Relaxed structures: MnPt3

In MnPt3, a fraction x of the Mn atoms was replaced by Ni. Every composition used one cell of 12 atoms with 3 of these sites, and the atoms and the lattice relaxed.

Mn2NiPt9 (P-3m1), spin-polarized, relaxed in r2SCAN:
{"group": "P-3m1", "cell": {"a": 5.498, "c": 6.764}, "sites": [["Mn", "2d", "1/3", "2/3", 0.6632], ["Ni", "1a", 0, 0, 0], ["Pt", "3e", 0, 0.5, 0], ["Pt", "6i", 0.1662, 0.3323, 0.3322]]}

Mn2NiPt9 (P-3m1), spin-polarized, relaxed in HSE06 (doubtful):
{"group": "P-3m1", "cell": {"a": 5.508, "c": 6.785}, "sites": [["Mn", "2d", "1/3", "2/3", 0.6633], ["Ni", "1a", 0, 0, 0], ["Pt", "3e", 0, 0.5, 0], ["Pt", "6i", 0.1661, 0.3321, 0.3323]]}

MnNi2Pt9 (P-3m1), spin-polarized, relaxed in r2SCAN (doubtful):
{"group": "P-3m1", "cell": {"a": 5.481, "c": 6.715}, "sites": [["Mn", "1b", 0, 0, 0.5], ["Ni", "2d", "1/3", "2/3", 0.1755], ["Pt", "3f", 0, 0.5, 0.5], ["Pt", "6i", 0.1678, 0.3355, 0.8358]]}

MnNi2Pt9 (P-3m1), spin-polarized, relaxed in HSE06 (doubtful):
{"group": "P-3m1", "cell": {"a": 5.508, "c": 6.73}, "sites": [["Mn", "1b", 0, 0, 0.5], ["Ni", "2d", "1/3", "2/3", 0.1721], ["Pt", "3f", 0, 0.5, 0.5], ["Pt", "6i", 0.1679, 0.3359, 0.8363]]}

NiPt3 (R-3m), spin-polarized, relaxed in PBEsol:
{"group": "R-3m", "cell": {"a": 5.408, "c": 6.624}, "sites": [["Ni", "3a", 0, 0, 0], ["Pt", "9e", 0, 0.5, 0]]}

NiPt3 (R-3m), spin-polarized, relaxed in r2SCAN (doubtful):
{"group": "R-3m", "cell": {"a": 5.458, "c": 6.675}, "sites": [["Ni", "3a", 0, 0, 0], ["Pt", "9e", 0, 0.5, 0]]}

NiPt3 (R-3m), spin-polarized, relaxed in HSE06 (doubtful):
{"group": "R-3m", "cell": {"a": 5.484, "c": 6.703}, "sites": [["Ni", "3a", 0, 0, 0], ["Pt", "9e", 0, 0.5, 0]]}
